Relaxed structures: Pd2AuCuSn4

The outermost plane of Sn on both faces of a (10-10) film of Pd2AuCuSn4 was replaced by In, Sb or Pb. The film has 24 atoms in its cell. They relaxed, at the in-plane lattice that an earlier step gave it.

A (10-10) film of Pd2AuCuSn4, about 11 Å thick, relaxed in PBEsol:
24
Lattice="4.1209 0 0 0 10.8539 0 0 0 22.5166" pbc="T T F"
Sn 0 3.994 6.591
Sn 0 9.687 6.738
Pd 2.06 2.679 7.722
Au 2.06 5.492 7.719
Pd 2.06 8.282 7.71
Cu 2.06 0.069 7.803
Sn 0 1.324 8.843
Sn 0 6.952 8.848
Sn 2.06 3.931 10.075
Sn 2.06 9.562 10.086
Pd 0 2.612 11.249
Cu 0 0 11.258
Au 0 5.427 11.258
Pd 0 8.242 11.267
Sn 2.06 1.292 12.431
Sn 2.06 6.923 12.441
Sn 0 3.902 13.669
Sn 0 9.53 13.673
Cu 2.06 10.785 14.713
Pd 2.06 2.572 14.806
Au 2.06 5.361 14.798
Pd 2.06 8.175 14.794
Sn 0 1.167 15.778
Sn 0 6.86 15.926

A (10-10) film of Pd2AuCuSn4, about 11 Å thick, with In for the outermost Sn, relaxed in PBEsol:
24
Lattice="4.1209 0 0 0 10.8539 0 0 0 22.3371" pbc="T T F"
In 0 3.986 6.541
In 0 9.654 6.672
Pd 2.06 2.648 7.607
Au 2.06 5.486 7.599
Pd 2.06 8.256 7.616
Cu 2.06 0.06 7.706
Sn 0 1.322 8.781
Sn 0 6.938 8.773
Sn 2.06 3.932 9.964
Sn 2.06 9.562 9.986
Cu 0 0 11.169
Pd 0 2.616 11.162
Au 0 5.427 11.169
Pd 0 8.238 11.175
Sn 2.06 1.292 12.351
Sn 2.06 6.922 12.373
Sn 0 3.916 13.564
Sn 0 9.532 13.556
Cu 2.06 10.794 14.631
Pd 2.06 2.598 14.721
Au 2.06 5.368 14.738
Pd 2.06 8.206 14.73
In 0 1.199 15.665
In 0 6.868 15.796

A (10-10) film of Pd2AuCuSn4, about 11 Å thick, with Sb for the outermost Sn, relaxed in PBEsol:
24
Lattice="4.1209 0 0 0 10.8539 0 0 0 22.3371" pbc="T T F"
Sb 0 4.062 6.564
Sb 0 9.801 6.643
Pd 2.06 8.374 7.611
Cu 2.06 0.109 7.747
Pd 2.06 2.739 7.658
Au 2.06 5.557 7.691
Sn 0 1.386 8.726
Sn 0 7.052 8.683
Sn 2.06 3.932 10.036
Sn 2.06 9.583 10.037
Pd 0 8.237 11.142
Cu 0 0 11.169
Pd 0 2.617 11.195
Au 0 5.427 11.169
Sn 2.06 1.271 12.3
Sn 2.06 6.922 12.301
Sn 0 9.468 13.611
Sn 0 3.802 13.654
Au 2.06 5.297 14.647
Cu 2.06 10.745 14.59
Pd 2.06 2.48 14.726
Pd 2.06 8.115 14.68
Sb 0 1.053 15.694
Sb 0 6.792 15.773

A (10-10) film of Pd2AuCuSn4, about 11 Å thick, with Pb for the outermost Sn, relaxed in PBEsol:
24
Lattice="4.1209 0 0 0 10.8539 0 0 0 22.3371" pbc="T T F"
Pb 0 3.946 6.328
Pb 0 9.695 6.431
Pd 2.06 2.641 7.679
Au 2.06 5.478 7.654
Pd 2.06 8.262 7.667
Cu 2.06 0.043 7.753
Sn 0 1.287 8.774
Sn 0 6.949 8.756
Sn 2.06 3.94 9.987
Sn 2.06 9.566 10.009
Cu 0 0 11.169
Pd 0 2.621 11.157
Au 0 5.427 11.169
Pd 0 8.233 11.18
Sn 2.06 1.288 12.328
Sn 2.06 6.914 12.35
Sn 0 3.905 13.581
Sn 0 9.567 13.563
Cu 2.06 10.811 14.584
Pd 2.06 2.592 14.67
Au 2.06 5.376 14.683
Pd 2.06 8.213 14.658
Pb 0 1.159 15.906
Pb 0 6.908 16.009
